Magnetic moments of Eu2HfTiO6 (Fm-3m)

The starting structure is Materials Project mp-1521653.

VASP relaxed the atoms and the lattice in PBE+U, with PBE PAW potentials (O, Ti_pv, Eu, Hf_pv), a 520 eV cutoff, Gaussian smearing of 0.05 eV, U = 6 eV on Eu f and 5×5×5 k-points along the computed cell's own vectors. The spins are collinear and spin–orbit coupling is left out, so no moment has an orbital part. An atom's moment is the part within a sphere round it, so the atoms' moments needn't add up to the cell's. In a test, a search of spin orders like the one below ended with antiparallel spins for three in four known antiferromagnets, and with parallel ones for seven in eight ferromagnets.

Computing times, on virtual CPUs of a shared Intel Xeon server
Method | k-points | Work | Runs | Total CPU time
PBE+U (VASP) | 5×5×5 | 1 cell of 10 atoms, relaxed | 5 | 3.1 h
A total includes any relaxation, mostly from another method's geometry, and further runs for band edges, spin states, other properties or references, whose cells and meshes can differ.

A machine-learned potential finds that the relaxed structure, once disturbed, distorts and gains about 39 meV per atom or more. The PBE+U formation energy is against the pure elements, each relaxed by the same method. It includes the fitted corrections of Wang et al. (2021) that the Materials Project uses: −0.687 eV for each O. In a test on known compounds, such values lay typically 0.05 eV per atom from measured enthalpies, and over 0.18 in one case of ten. It doesn't show whether the crystal is stable against other compounds.

The crystal is cubic (Fm-3m). Its 10-atom cell in fractional coordinates:
a, b, c = 5.711, 5.711, 5.711 Å; α, β, γ = 60°, 60°, 60°
O 0.7442 0.2558 0.2558
O 0.2558 0.7442 0.7442
O 0.2558 0.7442 0.2558
O 0.7442 0.2558 0.7442
O 0.2558 0.2558 0.7442
O 0.7442 0.7442 0.2558
Ti 0.5 0.5 0.5
Eu 0.25 0.25 0.25
Eu 0.75 0.75 0.75
Hf 0 0 0

Spin moments in μB, in the same order of atoms:
PBE+U: −0.02 −0.02 −0.02 −0.02 −0.02 −0.02 0.03 6.72 6.72 0.01

Property | Method and value
Net spin moment of the 10-atom cell | PBE+U gives 14.00 μB
Formation energy | PBE+U gives −3.638 eV/atom
Volume | PBE+U gives 13.17 Å³ per atom

In PBE+U the state given has parallel spins, and a gap at the computed k-points. Its spins started with sizes of 0.6 μB on Ti and 7 μB on Eu. The crystal was first relaxed from a start with parallel spins, and two other patterns of signs were then tried at that geometry. The first state is the one given. The nearest other had antiparallel spins that cancel, and lay within 1 meV per atom of Eu of it, above or below. So small a difference leaves the true order open. The relaxation kept the symmetry of the atoms and their starting spins. Any distortions of under 0.02 Å were then averaged out.